Computed properties of Ti8CN3 (Cmmm)

The starting structure is that of Ti2N (P4_2/mnm), with 1/4 of the N replaced by C in one ordered arrangement.

How was it computed?
PBEsol: plane-wave DFT (VASP), gave the structure
PET-OMat-S: machine-learned potential, relaxed for itself
r2SCAN: meta-GGA DFT (VASP), at the PBEsol geometry

Computing times, on virtual CPUs of a shared server
Method | k-points | One run
PBEsol (VASP) | 7×7×6 | 3.5 min on 2 CPUs
r2SCAN (VASP) | 7×7×6 | 2.6 min on 8 CPUs
PET-OMat-S | n/a | under 1 s on 1 CPU
One run is the wall time to compute the 12-atom cell from scratch, at fixed geometry with those k-points, plus any analysis of its bands, orbitals and charges, which differs between methods.

The density of states is a broadened average over interpolated bands, and can be 20% or more from the value at the Fermi level itself. The formation energy's elemental references include diamond-cubic C.

Where are the atoms?
The crystal is orthorhombic (Cmmm). Its primitive cell in POSCAR format:
Ti8CN3
1.0
3.4782 -3.4804 0
3.4782 3.4804 0
0 0 6.0635
C N Ti
1 3 8
Direct
0 0 0.5
0.5 0.5 0.2494
0 0 0
0.5 0.5 0.7506
0.7965 0.7965 0.2458
0.2972 0.7028 0
0.2035 0.2035 0.2458
0.7028 0.2972 0
0.7965 0.7965 0.7542
0.2988 0.7012 0.5
0.2035 0.2035 0.7542
0.7012 0.2988 0.5

What does the calculation predict?
Formation energy (eV/atom): PBEsol gives −1.299, PET-OMat-S gives −1.201
Volume per atom (Å³): PBEsol gives 12.23, PET-OMat-S gives 12.61
Bulk modulus (GPa): PBEsol gives 213, PET-OMat-S gives 194
Density of states within 0.4 eV of E_F (states/eV per atom): PBEsol gives 0.53, r2SCAN gives 0.48
Shear modulus (GPa): PBEsol gives 130, PET-OMat-S gives 121

It has no band gap in PBEsol, and the states at the Fermi level are mainly Ti d.

What is known of its stability?
At 0 K, PET-OMat-S finds no imaginary vibration in a supercell of 48 atoms.